Relaxed structures: Sc5Al2N7

The amount of O in Sc5Al2N7 was varied, by putting it in place of one N atom (site 4 of 4) in cells of 42 and 14 atoms. In each cell the atoms and the lattice relaxed.

O substituting for N (site 4 of 4) in Sc5Al2N7 (R-3m), 4.76% O, relaxed in PBE (VASP):
{"group": "C2/m", "cell": {"a": 5.388, "b": 9.332, "c": 17.912, "beta": 95.76}, "sites": [["Al", "4i", 0.1308, 0, 0.4311], ["Al", "8j", 0.1501, 0.3269, 0.4311], ["N", "4h", 0, 0.1667, 0.5], ["N", "4i", 0.0741, 0, 0.2235], ["N", "4i", 0.1418, 0.5, 0.9255], ["N", "4i", 0.212, 0, 0.6268], ["N", "8j", 0.0747, 0.3331, 0.2235], ["N", "8j", 0.1419, 0.1667, 0.9255], ["N", "8j", 0.2074, 0.3349, 0.6268], ["O", "2d", 0, 0.5, 0.5], ["Sc", "2a", 0, 0, 0], ["Sc", "4g", 0, 0.3333, 0], ["Sc", "4i", 0.0684, 0.5, 0.7048], ["Sc", "4i", 0.2152, 0.5, 0.1466], ["Sc", "8j", 0.069, 0.1667, 0.7068], ["Sc", "8j", 0.2156, 0.1665, 0.1466]]}

O substituting for N (site 4 of 4) in Sc5Al2N7 (R-3m), 14.3% O, relaxed in PBE (VASP):
14
Lattice="-3.1359 0 0 1.568 -2.7126 0.1356 1.568 0.0011 18.1102" pbc="T T T"
N -1.582 -0.767 1.351
Sc -0.014 -1.608 2.663
N 1.554 -2.442 4.111
Sc -1.582 -0.576 5.176
N -0.014 -1.395 6.916
Al 1.554 -2.265 7.666
O 1.554 -2.176 9.439
Al -1.582 -0.31 10.473
N -0.014 -1.166 11.47
Sc 1.554 -1.996 12.998
N -1.582 -0.128 14.113
Sc -0.014 -0.962 15.548
N 1.554 -1.803 16.86
Sc -0.014 -2.641 18.231
